Relaxed structures: CdS

Biaxial strain was applied to CdS in the (001) plane. Positive strain is tensile. The atoms and the rest of the lattice relaxed, so that the only stress is the imposed one.

CdS (F-43m), -1% biaxial strain in the (001) plane, relaxed in PBEsol (GPAW):
{"group": "I-4m2", "cell": {"a": 4.072, "c": 5.902}, "sites": [["Cd", "2a", 0, 0, 0], ["S", "2c", 0, 0.5, 0.25]]}

CdS (F-43m), -2% biaxial strain in the (001) plane, relaxed in PBEsol (GPAW):
{"group": "I-4m2", "cell": {"a": 4.031, "c": 5.986}, "sites": [["Cd", "2a", 0, 0, 0], ["S", "2c", 0, 0.5, 0.25]]}

CdS (F-43m), -3% biaxial strain in the (001) plane, relaxed in PBEsol (GPAW):
{"group": "I-4m2", "cell": {"a": 3.99, "c": 6.067}, "sites": [["Cd", "2a", 0, 0, 0], ["S", "2c", 0, 0.5, 0.25]]}

CdS (F-43m), -3% biaxial strain in the (001) plane, other dimensions held, relaxed in PBEsol (GPAW):
{"group": "I-4m2", "cell": {"a": 3.99, "c": 5.817}, "sites": [["Cd", "2a", 0, 0, 0], ["S", "2c", 0, 0.5, 0.25]]}
